Relaxed structures: RbPaF6

Hydrostatic pressure was applied to RbPaF6. The atoms and the lattice relaxed at each pressure.

RbPaF6 (Cmme), unstable to distortion according to a learned potential, relaxed in r2SCAN+D3(BJ):
{"group": "Cmme", "cell": {"a": 7.956, "b": 11.046, "c": 6.953}, "sites": [["F", "8m", 0, 0.1429, 0.0188], ["F", "16o", 0.2371, 0.1366, 0.7552], ["Pa", "4e", 0.25, 0.25, 0], ["Rb", "4g", 0, 0.25, 0.4911]]}

RbPaF6 (Cmme), unstable to distortion according to a learned potential, relaxed in rVV10:
{"group": "Cmme", "cell": {"a": 8.04, "b": 10.915, "c": 6.975}, "sites": [["F", "8m", 0, 0.1401, 0.0169], ["F", "16o", 0.2384, 0.1338, 0.7527], ["Pa", "4e", 0.25, 0.25, 0], ["Rb", "4g", 0, 0.25, 0.4927]]}

RbPaF6 (Cmme), at 2.5 GPa, relaxed in r2SCAN+D3(BJ):
{"group": "Cmme", "cell": {"a": 7.792, "b": 10.086, "c": 6.731}, "sites": [["F", "8m", 0, 0.1328, 0.0607], ["F", "16o", 0.2076, 0.1265, 0.7527], ["Pa", "4e", 0.25, 0.25, 0], ["Rb", "4g", 0, 0.25, 0.4739]]}

RbPaF6 (Cmme), at 2.5 GPa, relaxed in rVV10:
{"group": "Cmme", "cell": {"a": 7.876, "b": 10.081, "c": 6.752}, "sites": [["F", "8m", 0, 0.1313, 0.0625], ["F", "16o", 0.2066, 0.1248, 0.7506], ["Pa", "4e", 0.25, 0.25, 0], ["Rb", "4g", 0, 0.25, 0.4748]]}

RbPaF6 (Cmme), at 5 GPa, relaxed in r2SCAN+D3(BJ):
{"group": "Cmme", "cell": {"a": 7.688, "b": 9.723, "c": 6.618}, "sites": [["F", "8m", 0, 0.1283, 0.0718], ["F", "16o", 0.1989, 0.1226, 0.7508], ["Pa", "4e", 0.25, 0.25, 0], ["Rb", "4g", 0, 0.25, 0.47]]}

RbPaF6 (Cmme), at 5 GPa, relaxed in rVV10:
{"group": "Cmme", "cell": {"a": 7.772, "b": 9.738, "c": 6.639}, "sites": [["F", "8m", 0, 0.127, 0.0734], ["F", "16o", 0.198, 0.1212, 0.7487], ["Pa", "4e", 0.25, 0.25, 0], ["Rb", "4g", 0, 0.25, 0.4709]]}

RbPaF6 (Cmme), at 7.5 GPa, relaxed in r2SCAN+D3(BJ):
{"group": "Cmme", "cell": {"a": 7.608, "b": 9.489, "c": 6.535}, "sites": [["F", "8m", 0, 0.1251, 0.078], ["F", "16o", 0.1936, 0.1202, 0.7491], ["Pa", "4e", 0.25, 0.25, 0], ["Rb", "4g", 0, 0.25, 0.4677]]}

RbPaF6 (Cmme), at 7.5 GPa, relaxed in rVV10:
{"group": "Cmme", "cell": {"a": 7.689, "b": 9.51, "c": 6.558}, "sites": [["F", "8m", 0, 0.1239, 0.0795], ["F", "16o", 0.1927, 0.1189, 0.7471], ["Pa", "4e", 0.25, 0.25, 0], ["Rb", "4g", 0, 0.25, 0.4685]]}
